Relaxed structures: TaWSi4

One point defect at a time was put into TaWSi4: Si vacancy (next to 5 Si, 3 Ta and 2 W); W vacancy; Si-on-W antisite. The perfect cell has 36 atoms. Its lattice was held, and the atoms relaxed.

TaWSi4 (C2/m), relaxed in r2SCAN:
{"group": "C2/m", "cell": {"a": 8.592, "b": 3.24, "c": 6.485, "beta": 112.08}, "sites": [["Si", "4i", 0.1663, 0.5, 0.3289], ["Si", "4i", 0.1664, 0.5, 0.8369], ["Ta", "2c", 0, 0, 0.5], ["W", "2a", 0, 0, 0]]}

A neutral Si vacancy (next to 5 Si, 3 Ta and 2 W) in TaWSi4 (C2/m), 36-atom cell, relaxed in r2SCAN:
35
Lattice="1.83 4.8593 6.0177 1.83 -4.8593 6.0177 8.5916 0 0.0398" pbc="T T T"
Si 2.432 0 1.043
Si 4.938 0 2.007
Ta 3.065 -1.619 3.012
Ta 7.356 0 3.022
Ta 3.065 1.619 3.012
Si 9.816 -3.17 4.092
Si 5.499 -1.609 4.063
Si 5.499 1.609 4.063
Si 9.816 3.17 4.092
Si 3.665 -3.235 5.049
Si 3.578 0 5.043
Si 3.665 3.235 5.049
Si 7.959 -1.629 5.085
Si 7.959 1.629 5.085
W 6.131 -3.237 6.04
W 6.116 0 6.042
W 6.131 3.237 6.04
W 10.429 -1.657 6.101
W 10.429 1.657 6.101
Si 8.587 -3.25 7.027
Si 4.288 -1.616 7
Si 8.634 0 6.959
Si 4.288 1.616 7
Si 8.587 3.25 7.027
Si 2.458 -3.222 7.951
Si 6.746 -1.615 8.01
Si 2.451 0 7.988
Si 6.746 1.615 8.01
Si 2.458 3.222 7.951
Ta 4.896 0 9.043
Ta 9.19 -1.627 9.055
Ta 9.19 1.627 9.055
Si 7.34 0 10.094
Si 9.79 0 11.081
W 12.246 0 12.061

A neutral Si vacancy (next to 5 Si, 3 Ta and 2 W) in TaWSi4 (C2/m), 36-atom cell, relaxed in PBEsol:
35
Lattice="1.8398 4.8428 6.0041 1.8398 -4.8428 6.0041 8.5957 0 0.0526" pbc="T T T"
Si 2.441 0 1.036
Si 4.942 0 2.009
Ta 3.07 -1.611 3.01
Ta 7.355 0 3.018
Ta 3.07 1.611 3.01
Si 9.825 -3.165 4.092
Si 5.506 -1.604 4.06
Si 5.506 1.604 4.06
Si 9.825 3.165 4.092
Si 3.674 -3.223 5.041
Si 3.586 0 5.033
Si 3.674 3.223 5.041
Si 7.988 -1.601 5.065
Si 7.988 1.601 5.065
W 6.144 -3.224 6.03
W 6.125 0 6.038
W 6.144 3.224 6.03
W 10.443 -1.65 6.102
W 10.443 1.65 6.102
Si 8.599 -3.232 7.017
Si 4.297 -1.612 6.991
Si 8.642 0 6.963
Si 4.297 1.612 6.991
Si 8.599 3.232 7.017
Si 2.472 -3.225 7.952
Si 6.76 -1.612 8.002
Si 2.465 0 7.976
Si 6.76 1.612 8.002
Si 2.472 3.225 7.952
Ta 9.207 -1.62 9.044
Ta 4.911 0 9.027
Ta 9.207 1.62 9.044
Si 7.357 0 10.074
Si 9.814 0 11.064
W 12.27 0 12.047

A neutral W vacancy in TaWSi4 (C2/m), 36-atom cell, relaxed in r2SCAN:
{"group": "C2/m", "cell": {"a": 12.58, "b": 9.719, "c": 8.592, "beta": 107.18}, "sites": [["Si", "4i", 0.0809, 0.5, 0.2489], ["Si", "4i", 0.0831, 0, 0.7464], ["Si", "4i", 0.1634, 0, 0.499], ["Si", "4i", 0.1645, 0.5, 0.9966], ["Si", "8j", 0.0766, 0.1613, 0.2396], ["Si", "8j", 0.0816, 0.3346, 0.748], ["Si", "8j", 0.1626, 0.1654, 0.9978], ["Si", "8j", 0.1635, 0.3322, 0.496], ["Ta", "4i", 0.2499, 0.5, 0.7482], ["Ta", "8j", 0.2498, 0.1658, 0.7511], ["W", "2d", 0, 0.5, 0.5], ["W", "4g", 0, 0.3357, 0], ["W", "4h", 0, 0.1664, 0.5]]}

A neutral W vacancy in TaWSi4 (C2/m), 36-atom cell, relaxed in PBEsol:
{"group": "C2/m", "cell": {"a": 12.559, "b": 9.686, "c": 8.596, "beta": 107.39}, "sites": [["Si", "4i", 0.0811, 0.5, 0.249], ["Si", "4i", 0.0836, 0, 0.7466], ["Si", "4i", 0.164, 0, 0.4993], ["Si", "4i", 0.1647, 0.5, 0.9966], ["Si", "8j", 0.0766, 0.1605, 0.2392], ["Si", "8j", 0.0816, 0.3344, 0.7482], ["Si", "8j", 0.1622, 0.1644, 0.9976], ["Si", "8j", 0.1637, 0.332, 0.4957], ["Ta", "4i", 0.2495, 0.5, 0.7477], ["Ta", "8j", 0.25, 0.1661, 0.7513], ["W", "2d", 0, 0.5, 0.5], ["W", "4g", 0, 0.3358, 0], ["W", "4h", 0, 0.1662, 0.5]]}

A neutral Si-on-W antisite in TaWSi4 (C2/m), 36-atom cell, relaxed in r2SCAN:
{"group": "C2/m", "cell": {"a": 12.58, "b": 9.719, "c": 8.592, "beta": 107.18}, "sites": [["Si", "2a", 0, 0, 0], ["Si", "4i", 0.0823, 0, 0.743], ["Si", "4i", 0.0824, 0.5, 0.2497], ["Si", "4i", 0.1633, 0, 0.4975], ["Si", "4i", 0.1656, 0.5, 0.997], ["Si", "8j", 0.0821, 0.3352, 0.7481], ["Si", "8j", 0.0842, 0.1743, 0.2524], ["Si", "8j", 0.1651, 0.3343, 0.4989], ["Si", "8j", 0.1672, 0.1735, 0.9999], ["Ta", "4i", 0.2462, 0, 0.2474], ["Ta", "8j", 0.2479, 0.1651, 0.75], ["W", "2d", 0, 0.5, 0.5], ["W", "4g", 0, 0.3354, 0], ["W", "4h", 0, 0.1677, 0.5]]}

A neutral Si-on-W antisite in TaWSi4 (C2/m), 36-atom cell, relaxed in PBEsol:
{"group": "C2/m", "cell": {"a": 12.559, "b": 9.686, "c": 8.596, "beta": 107.39}, "sites": [["Si", "2a", 0, 0, 0], ["Si", "4i", 0.0823, 0, 0.7436], ["Si", "4i", 0.0824, 0.5, 0.2499], ["Si", "4i", 0.1636, 0, 0.4978], ["Si", "4i", 0.166, 0.5, 0.997], ["Si", "8j", 0.0822, 0.3352, 0.7483], ["Si", "8j", 0.0838, 0.1738, 0.2526], ["Si", "8j", 0.1654, 0.3342, 0.4989], ["Si", "8j", 0.1672, 0.1731, 0.9994], ["Ta", "4i", 0.2463, 0, 0.2476], ["Ta", "8j", 0.2481, 0.1652, 0.7501], ["W", "2d", 0, 0.5, 0.5], ["W", "4g", 0, 0.3355, 0], ["W", "4h", 0, 0.1679, 0.5]]}
